Relaxed structures: CuBiO3

Films of CuBiO3 with (100) faces were cut to different thicknesses. Each has the bulk's composition, and bare surfaces. Indices refer to the conventional cell of the ordered crystal (Pnma). The in-plane lattice was held at the bulk's, and all atoms relaxed.

The (100) surface of CuBiO3 (Pnma), 6.6 Å film, relaxed in PBEsol:
20
Lattice="7.0018 0 0 0 5.2899 0 0 0 18.3073" pbc="T T F"
O 3.791 4.255 6.71
O 6.711 4.255 6.71
Bi 1.75 0.023 6.901
O 5.251 1.978 7.224
Cu 3.542 2.646 7.512
Cu 6.961 2.646 7.512
O 1.75 3.275 7.756
Bi 5.251 5.225 8.136
O 0.37 1.073 8.406
O 3.131 1.073 8.406
O 3.871 3.718 9.901
O 6.632 3.718 9.901
Bi 1.75 2.58 10.172
O 5.251 0.63 10.551
Cu 0.041 0.001 10.795
Cu 3.46 0.001 10.795
O 1.75 4.623 11.083
Bi 5.251 2.667 11.406
O 0.291 1.61 11.597
O 3.21 1.61 11.597

The (100) surface of CuBiO3 (Pnma), 9.9 Å film, relaxed in PBEsol:
30
Lattice="7.0018 0 0 0 5.2899 0 0 0 21.6088" pbc="T T F"
O 3.834 4.187 6.797
O 6.668 4.187 6.797
Bi 1.75 5.221 6.963
O 5.251 1.873 7.313
Cu 3.55 2.555 7.559
Cu 6.953 2.555 7.559
O 1.75 3.175 7.748
Bi 5.251 5.145 8.206
O 0.379 0.984 8.456
O 3.122 0.984 8.456
O 3.84 3.75 9.808
O 6.662 3.75 9.808
Bi 1.75 2.546 10.17
O 5.251 0.644 10.437
Cu 0 0 10.804
Cu 3.501 0 10.804
O 1.75 4.646 11.172
Bi 5.251 2.744 11.439
O 0.339 1.539 11.801
O 3.162 1.539 11.801
O 3.88 4.306 13.153
O 6.623 4.306 13.153
Bi 1.75 0.144 13.403
O 5.251 2.115 13.861
Cu 0.049 2.735 14.05
Cu 3.452 2.735 14.05
O 1.75 3.417 14.296
Bi 5.251 0.069 14.646
O 0.334 1.103 14.811
O 3.167 1.103 14.811

The (100) surface of CuBiO3 (Pnma), 13.2 Å film, relaxed in PBEsol:
40
Lattice="7.0018 0 0 0 5.2899 0 0 0 24.9104" pbc="T T F"
O 3.88 4.184 6.839
O 6.622 4.184 6.839
Bi 1.75 5.204 6.967
O 5.251 1.835 7.305
Cu 3.556 2.535 7.566
Cu 6.947 2.535 7.566
O 1.75 3.149 7.69
Bi 5.251 5.135 8.236
O 0.361 0.96 8.436
O 3.14 0.96 8.436
O 3.87 3.867 9.739
O 6.633 3.867 9.739
Bi 1.75 2.656 10.199
O 5.251 0.736 10.361
Cu 3.502 0.106 10.749
Cu 7.001 0.106 10.749
O 1.75 4.73 11.104
Bi 5.251 2.836 11.493
O 0.311 1.657 11.736
O 3.19 1.657 11.736
O 3.811 4.302 13.175
O 6.691 4.302 13.175
Bi 1.75 0.191 13.418
O 5.251 2.085 13.806
Cu 0.001 2.751 14.161
Cu 3.5 2.751 14.161
O 1.75 3.381 14.55
Bi 5.251 0.011 14.711
O 0.369 1.222 15.171
O 3.132 1.222 15.171
O 3.862 3.605 16.474
O 6.64 3.605 16.474
Bi 1.75 2.491 16.675
O 5.251 0.504 17.22
Cu 0.055 5.18 17.345
Cu 3.446 5.18 17.345
O 1.75 4.48 17.605
Bi 5.251 2.559 17.943
O 0.38 1.539 18.071
O 3.121 1.539 18.071
